Monoclinic Fe3Cu3Se4 from first principles

The starting structure is that of Cu3Se2 (P-42_1m), with half of the Cu replaced by Fe in one ordered arrangement.

Method
PBEsol: plane-wave DFT (GPAW), gave the structure
PET-OMat-S: machine-learned potential, relaxed for itself
revTPSS: meta-GGA DFT (VASP), at the PBEsol geometry

Computing times, on virtual CPUs of a shared server
Method | k-points | One run
PBEsol (GPAW) | 5×5×8 | 4.3 min on 8 CPUs
revTPSS (VASP) | 5×5×8 | not given
PET-OMat-S | n/a | under 1 s on 1 CPU
One run is the wall time to compute the 10-atom cell from scratch, at fixed geometry with those k-points, plus any analysis of its bands, orbitals and charges, which differs between methods.

The density of states is a broadened average over interpolated bands, and can be 20% or more from the value at the Fermi level itself. The spins were started parallel, and another order may lie lower.

Properties
Property | PBEsol | PET-OMat-S | revTPSS
Formation energy (eV/atom) | 0.005 | −0.004 | n/a
Spin moment per atom (μB) | 0.62 | n/a | 0.72
Volume per atom (Å³) | 16.15 | 17.89 | n/a
Bulk modulus (GPa) | n/a | 54 | n/a
Density of states at E_F (states/eV per atom) | 0.68 | n/a | 0.65

It has no band gap in PBEsol, and the states at the Fermi level are mainly Fe d. Local-orbital PBE in the program CP2K has no result, as it didn't converge within the allowed steps.

Stability
At 0 K, PET-OMat-S finds no imaginary vibration in a supercell of 80 atoms.

Structure
The crystal is monoclinic, Cm (No. 8), with a = 9.111 Å, b = 8.625 Å, c = 4.115 Å, β = 92.4°. Its sites are Fe 4b (0.489, 0.367, 0.194), 2a (0.647, 0, 0.791); Cu 4b (0.249, 0.245, 0.004), 2a (0.365, 0, 0.801); Se 4b (0.011, 0.272, 0.703), 2a (0.768, 0, 0.312), 2a (0.222, 0, 0.294).